Relaxed structures: La4SbAs2Te

In La4SbAs2Te, every Sb atom was replaced by Nb, Ta, W or Bi. Each began in the structure of La4SbAs2Te, and the atoms and the lattice relaxed within its symmetry.

La4SbAs2Te (P2/m), relaxed in PBEsol (our DFT code):
{"group": "P2/m", "cell": {"a": 7.637, "b": 4.411, "c": 7.725, "beta": 109.23}, "sites": [["As", "1f", 0, 0.5, 0.5], ["As", "1g", 0.5, 0, 0.5], ["La", "2m", 0.2404, 0, 0.7295], ["La", "2n", 0.2534, 0.5, 0.2675], ["Sb", "1a", 0, 0, 0], ["Te", "1e", 0.5, 0.5, 0]]}

La4SbAs2Te (P2/m), relaxed in TM (VASP):
{"group": "P2/m", "cell": {"a": 7.677, "b": 4.432, "c": 7.765, "beta": 109.22}, "sites": [["As", "1f", 0, 0.5, 0.5], ["As", "1g", 0.5, 0, 0.5], ["La", "2m", 0.2398, 0, 0.729], ["La", "2n", 0.2531, 0.5, 0.2676], ["Sb", "1a", 0, 0, 0], ["Te", "1e", 0.5, 0.5, 0]]}

La4SbAs2Te (P2/m), relaxed in r2SCAN+SOC (our DFT code):
{"group": "P2/m", "cell": {"a": 7.755, "b": 4.479, "c": 7.837, "beta": 109.23}, "sites": [["As", "1f", 0, 0.5, 0.5], ["As", "1g", 0.5, 0, 0.5], ["La", "2m", 0.2394, 0, 0.7288], ["La", "2n", 0.2527, 0.5, 0.2676], ["Sb", "1a", 0, 0, 0], ["Te", "1e", 0.5, 0.5, 0]]}

La4SbAs2Te (P2/m), relaxed in HSE06 (our DFT code):
{"group": "P2/m", "cell": {"a": 7.723, "b": 4.459, "c": 7.804, "beta": 109.17}, "sites": [["As", "1f", 0, 0.5, 0.5], ["As", "1g", 0.5, 0, 0.5], ["La", "2m", 0.2393, 0, 0.729], ["La", "2n", 0.2527, 0.5, 0.2673], ["Sb", "1a", 0, 0, 0], ["Te", "1e", 0.5, 0.5, 0]]}

La4SbAs2Te (P2/m), relaxed in HSE12 (our DFT code):
{"group": "P2/m", "cell": {"a": 7.724, "b": 4.46, "c": 7.804, "beta": 109.16}, "sites": [["As", "1f", 0, 0.5, 0.5], ["As", "1g", 0.5, 0, 0.5], ["La", "2m", 0.2392, 0, 0.729], ["La", "2n", 0.2526, 0.5, 0.2672], ["Sb", "1a", 0, 0, 0], ["Te", "1e", 0.5, 0.5, 0]]}

La4NbAs2Te (P2/m), unstable to distortion according to a learned potential, relaxed in PBEsol (our DFT code):
{"group": "P2/m", "cell": {"a": 7.567, "b": 4.229, "c": 7.679, "beta": 107.03}, "sites": [["As", "1e", 0.5, 0.5, 0], ["As", "1g", 0.5, 0, 0.5], ["La", "2m", 0.25, 0, 0.7804], ["La", "2n", 0.2658, 0.5, 0.2515], ["Nb", "1a", 0, 0, 0], ["Te", "1f", 0, 0.5, 0.5]]}

La4NbAs2Te (P2/m), unstable to distortion according to a learned potential, relaxed in r2SCAN+SOC (our DFT code):
{"group": "P2/m", "cell": {"a": 7.716, "b": 4.284, "c": 7.795, "beta": 106.5}, "sites": [["As", "1e", 0.5, 0.5, 0], ["As", "1g", 0.5, 0, 0.5], ["La", "2m", 0.247, 0, 0.7853], ["La", "2n", 0.2714, 0.5, 0.256], ["Nb", "1a", 0, 0, 0], ["Te", "1f", 0, 0.5, 0.5]]}

La4NbAs2Te (P2/m), unstable to distortion according to a learned potential, relaxed in HSE06 (our DFT code):
{"group": "P2/m", "cell": {"a": 7.744, "b": 4.238, "c": 7.779, "beta": 105.59}, "sites": [["As", "1e", 0.5, 0.5, 0], ["As", "1g", 0.5, 0, 0.5], ["La", "2m", 0.2455, 0, 0.7878], ["La", "2n", 0.277, 0.5, 0.2607], ["Nb", "1a", 0, 0, 0], ["Te", "1f", 0, 0.5, 0.5]]}

La4NbAs2Te (P2/m), unstable to distortion according to a learned potential, relaxed in HSE12 (our DFT code):
{"group": "P2/m", "cell": {"a": 7.742, "b": 4.234, "c": 7.785, "beta": 105.41}, "sites": [["As", "1e", 0.5, 0.5, 0], ["As", "1g", 0.5, 0, 0.5], ["La", "2m", 0.2447, 0, 0.7884], ["La", "2n", 0.2779, 0.5, 0.2614], ["Nb", "1a", 0, 0, 0], ["Te", "1f", 0, 0.5, 0.5]]}

La4TaAs2Te (P2/m), unstable to distortion according to a learned potential, relaxed in PBEsol (our DFT code):
{"group": "P2/m", "cell": {"a": 7.57, "b": 4.233, "c": 7.682, "beta": 107.39}, "sites": [["As", "1e", 0.5, 0.5, 0], ["As", "1g", 0.5, 0, 0.5], ["La", "2m", 0.2522, 0, 0.778], ["La", "2n", 0.2639, 0.5, 0.2501], ["Ta", "1a", 0, 0, 0], ["Te", "1f", 0, 0.5, 0.5]]}

La4TaAs2Te (P2/m), unstable to distortion according to a learned potential, relaxed in r2SCAN+SOC (our DFT code):
{"group": "P2/m", "cell": {"a": 7.71, "b": 4.291, "c": 7.789, "beta": 106.98}, "sites": [["As", "1e", 0.5, 0.5, 0], ["As", "1g", 0.5, 0, 0.5], ["La", "2m", 0.2495, 0, 0.7825], ["La", "2n", 0.2684, 0.5, 0.2537], ["Ta", "1a", 0, 0, 0], ["Te", "1f", 0, 0.5, 0.5]]}

La4TaAs2Te (P2/m), unstable to distortion according to a learned potential, relaxed in HSE06 (our DFT code):
{"group": "P2/m", "cell": {"a": 7.726, "b": 4.255, "c": 7.761, "beta": 106.34}, "sites": [["As", "1e", 0.5, 0.5, 0], ["As", "1g", 0.5, 0, 0.5], ["La", "2m", 0.248, 0, 0.7848], ["La", "2n", 0.273, 0.5, 0.2573], ["Ta", "1a", 0, 0, 0], ["Te", "1f", 0, 0.5, 0.5]]}

La4TaAs2Te (P2/m), unstable to distortion according to a learned potential, relaxed in HSE12 (our DFT code):
{"group": "P2/m", "cell": {"a": 7.74, "b": 4.251, "c": 7.757, "beta": 106.04}, "sites": [["As", "1e", 0.5, 0.5, 0], ["As", "1g", 0.5, 0, 0.5], ["La", "2m", 0.2479, 0, 0.7856], ["La", "2n", 0.2751, 0.5, 0.2591], ["Ta", "1a", 0, 0, 0], ["Te", "1f", 0, 0.5, 0.5]]}

La4WAs2Te (P2/m), unstable to distortion according to a learned potential, relaxed in PBEsol (our DFT code):
{"group": "P2/m", "cell": {"a": 7.513, "b": 4.237, "c": 7.697, "beta": 107.87}, "sites": [["As", "1e", 0.5, 0.5, 0], ["As", "1g", 0.5, 0, 0.5], ["La", "2m", 0.245, 0, 0.7838], ["La", "2n", 0.2598, 0.5, 0.2454], ["Te", "1f", 0, 0.5, 0.5], ["W", "1a", 0, 0, 0]]}

La4WAs2Te (P2/m), unstable to distortion according to a learned potential, relaxed in r2SCAN+SOC (our DFT code):
{"group": "P2/m", "cell": {"a": 7.645, "b": 4.302, "c": 7.802, "beta": 107.67}, "sites": [["As", "1e", 0.5, 0.5, 0], ["As", "1g", 0.5, 0, 0.5], ["La", "2m", 0.2442, 0, 0.7863], ["La", "2n", 0.2639, 0.5, 0.2491], ["Te", "1f", 0, 0.5, 0.5], ["W", "1a", 0, 0, 0]]}

La4WAs2Te (P2/m), unstable to distortion according to a learned potential, relaxed in HSE06 (our DFT code):
{"group": "P2/m", "cell": {"a": 7.686, "b": 4.253, "c": 7.815, "beta": 107.67}, "sites": [["As", "1e", 0.5, 0.5, 0], ["As", "1g", 0.5, 0, 0.5], ["La", "2m", 0.2417, 0, 0.7892], ["La", "2n", 0.2687, 0.5, 0.2532], ["Te", "1f", 0, 0.5, 0.5], ["W", "1a", 0, 0, 0]]}

La4WAs2Te (P2/m), unstable to distortion according to a learned potential, relaxed in HSE12 (our DFT code):
{"group": "P2/m", "cell": {"a": 7.782, "b": 4.23, "c": 7.801, "beta": 107.17}, "sites": [["As", "1e", 0.5, 0.5, 0], ["As", "1g", 0.5, 0, 0.5], ["La", "2m", 0.2422, 0, 0.7915], ["La", "2n", 0.2743, 0.5, 0.2573], ["Te", "1f", 0, 0.5, 0.5], ["W", "1a", 0, 0, 0]]}

La4BiAs2Te (P2/m), relaxed in TM (VASP):
{"group": "P2/m", "cell": {"a": 7.694, "b": 4.445, "c": 7.816, "beta": 109.16}, "sites": [["As", "1f", 0, 0.5, 0.5], ["As", "1g", 0.5, 0, 0.5], ["Bi", "1a", 0, 0, 0], ["La", "2m", 0.2413, 0, 0.727], ["La", "2n", 0.2564, 0.5, 0.2713], ["Te", "1e", 0.5, 0.5, 0]]}

La4BiAs2Te (P2/m), relaxed in r2SCAN+SOC (our DFT code):
{"group": "P2/m", "cell": {"a": 7.77, "b": 4.49, "c": 7.881, "beta": 109.19}, "sites": [["As", "1f", 0, 0.5, 0.5], ["As", "1g", 0.5, 0, 0.5], ["Bi", "1a", 0, 0, 0], ["La", "2m", 0.2408, 0, 0.7269], ["La", "2n", 0.2557, 0.5, 0.271], ["Te", "1e", 0.5, 0.5, 0]]}

La4BiAs2Te (P2/m), relaxed in HSE06 (our DFT code):
{"group": "P2/m", "cell": {"a": 7.741, "b": 4.473, "c": 7.851, "beta": 109.12}, "sites": [["As", "1f", 0, 0.5, 0.5], ["As", "1g", 0.5, 0, 0.5], ["Bi", "1a", 0, 0, 0], ["La", "2m", 0.2406, 0, 0.7272], ["La", "2n", 0.2557, 0.5, 0.2706], ["Te", "1e", 0.5, 0.5, 0]]}

La4BiAs2Te (P2/m), relaxed in HSE12 (our DFT code):
{"group": "P2/m", "cell": {"a": 7.742, "b": 4.474, "c": 7.85, "beta": 109.12}, "sites": [["As", "1f", 0, 0.5, 0.5], ["As", "1g", 0.5, 0, 0.5], ["Bi", "1a", 0, 0, 0], ["La", "2m", 0.2404, 0, 0.7272], ["La", "2n", 0.2555, 0.5, 0.2705], ["Te", "1e", 0.5, 0.5, 0]]}

La4NbAs2Te (P2/m), held on the lattice of La4SbAs2Te, relaxed in r2SCAN (our DFT code):
{"group": "P2/m", "cell": {"a": 7.757, "b": 4.479, "c": 7.838, "beta": 109.23}, "sites": [["As", "1f", 0, 0.5, 0.5], ["As", "1g", 0.5, 0, 0.5], ["La", "2m", 0.2154, 0, 0.7523], ["La", "2n", 0.2552, 0.5, 0.2711], ["Nb", "1a", 0, 0, 0], ["Te", "1e", 0.5, 0.5, 0]]}

La4NbAs2Te (P2/m), held on the lattice of La4SbAs2Te, relaxed in PBEsol (our DFT code):
{"group": "P2/m", "cell": {"a": 7.637, "b": 4.411, "c": 7.725, "beta": 109.23}, "sites": [["As", "1f", 0, 0.5, 0.5], ["As", "1g", 0.5, 0, 0.5], ["La", "2m", 0.2201, 0, 0.7489], ["La", "2n", 0.2519, 0.5, 0.2668], ["Nb", "1a", 0, 0, 0], ["Te", "1e", 0.5, 0.5, 0]]}

La4NbAs2Te (P2/m), held on the lattice of La4SbAs2Te, relaxed in r2SCAN+SOC (our DFT code):
{"group": "P2/m", "cell": {"a": 7.755, "b": 4.478, "c": 7.837, "beta": 109.23}, "sites": [["As", "1f", 0, 0.5, 0.5], ["As", "1g", 0.5, 0, 0.5], ["La", "2m", 0.2153, 0, 0.7524], ["La", "2n", 0.2549, 0.5, 0.2708], ["Nb", "1a", 0, 0, 0], ["Te", "1e", 0.5, 0.5, 0]]}

La4NbAs2Te (P2/m), held on the lattice of La4SbAs2Te, relaxed in HSE06 (our DFT code):
{"group": "P2/m", "cell": {"a": 7.723, "b": 4.46, "c": 7.804, "beta": 109.17}, "sites": [["As", "1f", 0, 0.5, 0.5], ["As", "1g", 0.5, 0, 0.5], ["La", "2m", 0.2124, 0, 0.7548], ["La", "2n", 0.259, 0.5, 0.2765], ["Nb", "1a", 0, 0, 0], ["Te", "1e", 0.5, 0.5, 0]]}

La4NbAs2Te (P2/m), held on the lattice of La4SbAs2Te, relaxed in HSE12 (our DFT code):
{"group": "P2/m", "cell": {"a": 7.724, "b": 4.46, "c": 7.804, "beta": 109.17}, "sites": [["As", "1f", 0, 0.5, 0.5], ["As", "1g", 0.5, 0, 0.5], ["La", "2m", 0.2118, 0, 0.7556], ["La", "2n", 0.2597, 0.5, 0.2775], ["Nb", "1a", 0, 0, 0], ["Te", "1e", 0.5, 0.5, 0]]}
